Crystal record: Co2Cu4AgTi (Pmm2)

This crystal was derived from Co2Cu5Al (Pmm2; itself made from Cu by substitution) by replacing 20% of the Cu by Ag in an ordered pattern, then replacing Al by Ti.

VASP relaxed the cell in PBEsol, with PBE PAW potentials (Ti_sv, Co, Cu, Ag), a 500 eV cutoff, Gaussian smearing of 0.1 eV. That geometry also served for r2SCAN (VASP). A copy was also relaxed with the machine-learned potential MACE-MPA-0.

Computing times, on virtual CPUs of a shared Intel Xeon server
Method | k-points | One run
PBEsol (VASP) | 14×11×4 | 3.9 min on 8 CPUs
r2SCAN (VASP) | 14×11×4 | 9.2 min on 12 CPUs
RPA@PBEsol (VASP) | n/a | 8.1 h on 16 CPUs
MACE-MPA-0 | n/a | under 1 s on 1 CPU
One run is the wall time to compute the 8-atom cell from scratch, at fixed geometry with those k-points, plus any analysis of its bands, orbitals and charges, which differs between methods. The RPA's time for a cell covers about twenty starts of its program, on the primitive cell and several k-meshes, which count as one run.

A machine-learned potential finds that this structure, once disturbed, distorts and gains at least 15 meV per atom. The density of states is a broadened average over interpolated bands, and can be 20% or more from the value at the Fermi level itself. The spins were started parallel, and another order may lie lower.

Orthorhombic, Pmm2 (No. 25), with a = 2.762 Å, b = 3.349 Å, c = 10.593 Å
Ti 1d (1/2, 1/2, 0.3837)
Co 1a (0, 0, 0.4981), 1d (1/2, 1/2, 0.1453)
Ag 1a (0, 0, 0.9993)
Cu 1d (1/2, 1/2, 0.8593), 1a (0, 0, 0.7402), 1d (1/2, 1/2, 0.6252), 1a (0, 0, 0.2490)

Formation energy (eV/atom): PBEsol gives 0.055, MACE-MPA-0 gives 0.054
Spin moment per atom (μB): PBEsol gives 0.12, r2SCAN gives 0.28
Volume per atom (Å³): PBEsol gives 12.25, MACE-MPA-0 gives 12.99
Bulk modulus (GPa): MACE-MPA-0 gives 129
Density of states at E_F (states/eV per atom): PBEsol gives 0.66, r2SCAN gives 0.59

It has no band gap in PBEsol, and the states at the Fermi level are mainly Co d.

At 0 K, MACE-MPA-0 finds it unstable, with imaginary vibration in a supercell of 32 atoms (down to 74i cm⁻¹). In PBEsol it is unstable against its elements. The RPA's numerical error is about 5 meV per atom in a crystal with a clear gap and 15 in one without (40 in a magnetic metal), or at times three times that, so it doesn't resolve smaller differences. Its formation energies count from magnetic elements whose own energies can be 0.1 to 0.2 eV per atom off. In RPA@PBEsol (VASP), at the PBEsol geometry and so with some strain energy, this crystal's formation energy from the elements is 0.075 eV/atom.